Hexagonal HfCo6Ge3Si3 from first principles

The starting structure is that of HfCo6Ge6 (P6/mmm), with half of the Ge replaced by Si in one ordered arrangement.

We optimised the atoms and lattice with plane-wave PBEsol in GPAW, keeping the symmetry. For comparison we relaxed it with the machine-learned potential MACE-MPA-0.

Computing times, on virtual CPUs of a shared server
Method | k-points | One run
PBEsol (GPAW) | 7×7×4 | 2.1 min on 4 CPUs
MACE-MPA-0 | n/a | under 1 s on 1 CPU
One run is the wall time to compute the 13-atom cell from scratch, at fixed geometry with those k-points, plus any analysis of its bands, orbitals and charges, which differs between methods.

A machine-learned potential finds that this structure, once disturbed, distorts and gains at least 10 meV per atom. The density of states is a broadened average over interpolated bands, and can be 20% or more from the value at the Fermi level itself. The properties listed below are for a state with no moment on Co. The k-mesh alone can make changes of about 3% in the density of states, so its trend here is hardly resolved.

data_HfCo6Ge3Si3
_symmetry_space_group_name_H-M 'P-6m2'
_symmetry_Int_Tables_number 187
_cell_length_a 4.914
_cell_length_b 4.914
_cell_length_c 7.63
_cell_angle_alpha 90
_cell_angle_beta 90
_cell_angle_gamma 120
loop_
_atom_site_label
_atom_site_fract_x
_atom_site_fract_y
_atom_site_fract_z
Si1 0.3333 0.6667 0
Si2 0 0 0.3412
Co1 0.0019 0.501 0.2472
Ge1 0.6667 0.3333 0
Ge2 0.6667 0.3333 0.5
Ge3 0.3333 0.6667 0.5
Hf1 0 0 0

Property | Method and value
Formation energy (eV/atom) | PBEsol gives −0.499, MACE-MPA-0 gives −0.406
Volume per atom (Å³) | PBEsol gives 12.28, MACE-MPA-0 gives 12.65
Bulk modulus (GPa) | MACE-MPA-0 gives 199
Density of states within 0.4 eV of E_F (states/eV per atom) | PBEsol gives 0.67

It has no band gap in PBEsol, and the states at the Fermi level are mainly Co d.

At 0 K, MACE-MPA-0 finds it unstable, with imaginary vibration at the zone centre (down to 93i cm⁻¹).